Relaxed structures: C2H3AuClN

Hydrostatic pressure was applied to C2H3AuClN. The atoms and the lattice relaxed at each pressure.

C2H3AuClN (P21/m), relaxed in r2SCAN+D3(BJ):
{"group": "P2_1/m", "cell": {"a": 3.947, "b": 6.156, "c": 9.054, "beta": 92.73}, "sites": [["Au", "2e", 0.134, 0.25, 0.5868], ["C", "2e", 0.3195, 0.25, 0.3956], ["C", "2e", 0.4372, 0.75, 0.862], ["Cl", "2e", 0.0893, 0.75, 0.1854], ["H", "2e", 0.3566, 0.25, 0.0535], ["H", "4f", 0.2829, 0.6044, 0.8729], ["N", "2e", 0.4273, 0.25, 0.2793]]}

C2H3AuClN (P21/m), relaxed in rVV10:
{"group": "P2_1/m", "cell": {"a": 4.018, "b": 6.159, "c": 9.036, "beta": 93.83}, "sites": [["Au", "2e", 0.1429, 0.25, 0.5813], ["C", "2e", 0.3287, 0.25, 0.3889], ["C", "2e", 0.4276, 0.75, 0.8685], ["Cl", "2e", 0.0765, 0.75, 0.188], ["H", "2e", 0.3699, 0.25, 0.0437], ["H", "4f", 0.2741, 0.6035, 0.8773], ["N", "2e", 0.4351, 0.25, 0.2723]]}

C2H3AuClN (P21/m), relaxed in r2SCAN+D3(BJ)+SOC:
{"group": "P2_1/m", "cell": {"a": 3.95, "b": 6.151, "c": 9.045, "beta": 92.68}, "sites": [["Au", "2e", 0.1317, 0.25, 0.5858], ["C", "2e", 0.3173, 0.25, 0.3952], ["C", "2e", 0.4377, 0.75, 0.8623], ["Cl", "2e", 0.0894, 0.75, 0.1863], ["H", "2e", 0.3569, 0.25, 0.0528], ["H", "4f", 0.2834, 0.6043, 0.8731], ["N", "2e", 0.4259, 0.25, 0.2788]]}

C2H3AuClN (P21/m), relaxed in HSE06+D3(BJ):
{"group": "P2_1/m", "cell": {"a": 4.1, "b": 6.193, "c": 8.977, "beta": 93.49}, "sites": [["Au", "2e", 0.1454, 0.25, 0.5855], ["C", "2e", 0.3261, 0.25, 0.393], ["C", "2e", 0.4351, 0.75, 0.8633], ["Cl", "2e", 0.0666, 0.75, 0.1865], ["H", "2e", 0.3678, 0.25, 0.0497], ["H", "4f", 0.2859, 0.6055, 0.8727], ["N", "2e", 0.4319, 0.25, 0.2774]]}

C2H3AuClN (P21/m), at 0.5 GPa, relaxed in r2SCAN+D3(BJ):
{"group": "P2_1/m", "cell": {"a": 3.854, "b": 6.076, "c": 9.047, "beta": 92.65}, "sites": [["Au", "2e", 0.1338, 0.25, 0.5866], ["C", "2e", 0.32, 0.25, 0.3946], ["C", "2e", 0.4379, 0.75, 0.8645], ["Cl", "2e", 0.0928, 0.75, 0.1847], ["H", "2e", 0.3494, 0.25, 0.0519], ["H", "4f", 0.2804, 0.6025, 0.8761], ["N", "2e", 0.4268, 0.25, 0.2774]]}

C2H3AuClN (P21/m), at 0.5 GPa, relaxed in rVV10:
{"group": "P2_1/m", "cell": {"a": 3.906, "b": 6.088, "c": 9.071, "beta": 93.31}, "sites": [["Au", "2e", 0.1417, 0.25, 0.5825], ["C", "2e", 0.3275, 0.25, 0.3891], ["C", "2e", 0.4305, 0.75, 0.8698], ["Cl", "2e", 0.081, 0.75, 0.1863], ["H", "2e", 0.3593, 0.25, 0.0444], ["H", "4f", 0.2733, 0.6017, 0.88], ["N", "2e", 0.4326, 0.25, 0.2717]]}

C2H3AuClN (P21/m), at 0.5 GPa, relaxed in r2SCAN+D3(BJ)+SOC:
{"group": "P2_1/m", "cell": {"a": 3.847, "b": 6.075, "c": 9.053, "beta": 92.48}, "sites": [["Au", "2e", 0.1317, 0.25, 0.5858], ["C", "2e", 0.3177, 0.25, 0.3941], ["C", "2e", 0.4388, 0.75, 0.8649], ["Cl", "2e", 0.0925, 0.75, 0.1855], ["H", "2e", 0.3486, 0.25, 0.0516], ["H", "4f", 0.2809, 0.6024, 0.8765], ["N", "2e", 0.425, 0.25, 0.2769]]}

C2H3AuClN (P21/m), at 0.5 GPa, relaxed in HSE06+D3(BJ):
{"group": "P2_1/m", "cell": {"a": 3.971, "b": 6.102, "c": 8.984, "beta": 93.29}, "sites": [["Au", "2e", 0.1423, 0.25, 0.5866], ["C", "2e", 0.325, 0.25, 0.3932], ["C", "2e", 0.4364, 0.75, 0.8647], ["Cl", "2e", 0.075, 0.75, 0.1848], ["H", "2e", 0.358, 0.25, 0.0497], ["H", "4f", 0.2831, 0.6033, 0.8751], ["N", "2e", 0.4305, 0.25, 0.2768]]}

C2H3AuClN (P21/m), at 1 GPa, relaxed in r2SCAN+D3(BJ):
{"group": "P2_1/m", "cell": {"a": 3.781, "b": 6.013, "c": 9.041, "beta": 92.57}, "sites": [["Au", "2e", 0.1344, 0.25, 0.5861], ["C", "2e", 0.3211, 0.25, 0.3932], ["C", "2e", 0.4376, 0.75, 0.867], ["Cl", "2e", 0.0949, 0.75, 0.1847], ["H", "2e", 0.3444, 0.25, 0.05], ["H", "4f", 0.2774, 0.6009, 0.879], ["N", "2e", 0.4272, 0.25, 0.2755]]}

C2H3AuClN (P21/m), at 1 GPa, relaxed in rVV10:
{"group": "P2_1/m", "cell": {"a": 3.825, "b": 6.031, "c": 9.086, "beta": 93.02}, "sites": [["Au", "2e", 0.141, 0.25, 0.5829], ["C", "2e", 0.327, 0.25, 0.3887], ["C", "2e", 0.432, 0.75, 0.8712], ["Cl", "2e", 0.0843, 0.75, 0.1854], ["H", "2e", 0.3522, 0.25, 0.0442], ["H", "4f", 0.272, 0.6002, 0.8821], ["N", "2e", 0.4311, 0.25, 0.2708]]}

C2H3AuClN (P21/m), at 1 GPa, relaxed in r2SCAN+D3(BJ)+SOC:
{"group": "P2_1/m", "cell": {"a": 3.773, "b": 6.014, "c": 9.048, "beta": 92.38}, "sites": [["Au", "2e", 0.132, 0.25, 0.5852], ["C", "2e", 0.3187, 0.25, 0.3928], ["C", "2e", 0.4379, 0.75, 0.8672], ["Cl", "2e", 0.0951, 0.75, 0.1855], ["H", "2e", 0.3444, 0.25, 0.0499], ["H", "4f", 0.2773, 0.6009, 0.8793], ["N", "2e", 0.4256, 0.25, 0.2751]]}

C2H3AuClN (P21/m), at 1 GPa, relaxed in HSE06+D3(BJ):
{"group": "P2_1/m", "cell": {"a": 3.875, "b": 6.03, "c": 8.984, "beta": 93.15}, "sites": [["Au", "2e", 0.1404, 0.25, 0.5868], ["C", "2e", 0.3246, 0.25, 0.3926], ["C", "2e", 0.4364, 0.75, 0.8664], ["Cl", "2e", 0.0809, 0.75, 0.1841], ["H", "2e", 0.3519, 0.25, 0.0489], ["H", "4f", 0.2797, 0.6015, 0.8773], ["N", "2e", 0.43, 0.25, 0.2757]]}

C2H3AuClN (P21/m), at 1.5 GPa, relaxed in r2SCAN+D3(BJ):
{"group": "P2_1/m", "cell": {"a": 3.704, "b": 5.974, "c": 9.052, "beta": 92.31}, "sites": [["Au", "2e", 0.1342, 0.25, 0.5858], ["C", "2e", 0.3213, 0.25, 0.3923], ["C", "2e", 0.4355, 0.75, 0.8684], ["Cl", "2e", 0.0973, 0.75, 0.1843], ["H", "2e", 0.3421, 0.25, 0.0492], ["H", "4f", 0.2723, 0.5999, 0.8808], ["N", "2e", 0.4274, 0.25, 0.2741]]}

C2H3AuClN (P21/m), at 1.5 GPa, relaxed in rVV10:
{"group": "P2_1/m", "cell": {"a": 3.744, "b": 5.996, "c": 9.109, "beta": 92.63}, "sites": [["Au", "2e", 0.1408, 0.25, 0.5827], ["C", "2e", 0.3269, 0.25, 0.3879], ["C", "2e", 0.4306, 0.75, 0.8726], ["Cl", "2e", 0.0861, 0.75, 0.185], ["H", "2e", 0.3489, 0.25, 0.0438], ["H", "4f", 0.2675, 0.5993, 0.884], ["N", "2e", 0.4308, 0.25, 0.2695]]}

C2H3AuClN (P21/m), at 1.5 GPa, relaxed in r2SCAN+D3(BJ)+SOC:
{"group": "P2_1/m", "cell": {"a": 3.703, "b": 5.969, "c": 9.051, "beta": 92.2}, "sites": [["Au", "2e", 0.1323, 0.25, 0.5847], ["C", "2e", 0.3193, 0.25, 0.3916], ["C", "2e", 0.4366, 0.75, 0.8691], ["Cl", "2e", 0.0967, 0.75, 0.1854], ["H", "2e", 0.3412, 0.25, 0.0485], ["H", "4f", 0.2733, 0.5998, 0.8816], ["N", "2e", 0.4259, 0.25, 0.2734]]}

C2H3AuClN (P21/m), at 1.5 GPa, relaxed in HSE06+D3(BJ):
{"group": "P2_1/m", "cell": {"a": 3.8, "b": 5.975, "c": 8.973, "beta": 93.13}, "sites": [["Au", "2e", 0.1394, 0.25, 0.5865], ["C", "2e", 0.3251, 0.25, 0.3918], ["C", "2e", 0.4351, 0.75, 0.8681], ["Cl", "2e", 0.0855, 0.75, 0.1839], ["H", "2e", 0.3483, 0.25, 0.0474], ["H", "4f", 0.2757, 0.6001, 0.8794], ["N", "2e", 0.4306, 0.25, 0.2744]]}

C2H3AuClN (P21/m), at 2 GPa, relaxed in r2SCAN+D3(BJ):
{"group": "P2_1/m", "cell": {"a": 3.655, "b": 5.924, "c": 9.048, "beta": 92.24}, "sites": [["Au", "2e", 0.1356, 0.25, 0.5847], ["C", "2e", 0.3228, 0.25, 0.3905], ["C", "2e", 0.4357, 0.75, 0.871], ["Cl", "2e", 0.0978, 0.75, 0.185], ["H", "2e", 0.3379, 0.25, 0.0472], ["H", "4f", 0.2707, 0.5986, 0.8838], ["N", "2e", 0.4278, 0.25, 0.2719]]}

C2H3AuClN (P21/m), at 2 GPa, relaxed in rVV10:
{"group": "P2_1/m", "cell": {"a": 3.7, "b": 5.949, "c": 9.1, "beta": 92.62}, "sites": [["Au", "2e", 0.1401, 0.25, 0.5829], ["C", "2e", 0.3268, 0.25, 0.3876], ["C", "2e", 0.4315, 0.75, 0.8735], ["Cl", "2e", 0.0892, 0.75, 0.1845], ["H", "2e", 0.3446, 0.25, 0.0432], ["H", "4f", 0.2667, 0.5981, 0.8853], ["N", "2e", 0.4302, 0.25, 0.2689]]}

C2H3AuClN (P21/m), at 2 GPa, relaxed in r2SCAN+D3(BJ)+SOC:
{"group": "P2_1/m", "cell": {"a": 3.657, "b": 5.92, "c": 9.042, "beta": 92.18}, "sites": [["Au", "2e", 0.1328, 0.25, 0.584], ["C", "2e", 0.3203, 0.25, 0.3904], ["C", "2e", 0.4364, 0.75, 0.8711], ["Cl", "2e", 0.0983, 0.75, 0.1856], ["H", "2e", 0.3379, 0.25, 0.0469], ["H", "4f", 0.2713, 0.5985, 0.8839], ["N", "2e", 0.4264, 0.25, 0.2718]]}

C2H3AuClN (P21/m), at 2 GPa, relaxed in HSE06+D3(BJ):
{"group": "P2_1/m", "cell": {"a": 3.739, "b": 5.921, "c": 8.972, "beta": 93.01}, "sites": [["Au", "2e", 0.1381, 0.25, 0.5868], ["C", "2e", 0.3248, 0.25, 0.3915], ["C", "2e", 0.4354, 0.75, 0.8691], ["Cl", "2e", 0.0897, 0.75, 0.1833], ["H", "2e", 0.3435, 0.25, 0.0471], ["H", "4f", 0.2737, 0.5987, 0.8808], ["N", "2e", 0.4301, 0.25, 0.2737]]}
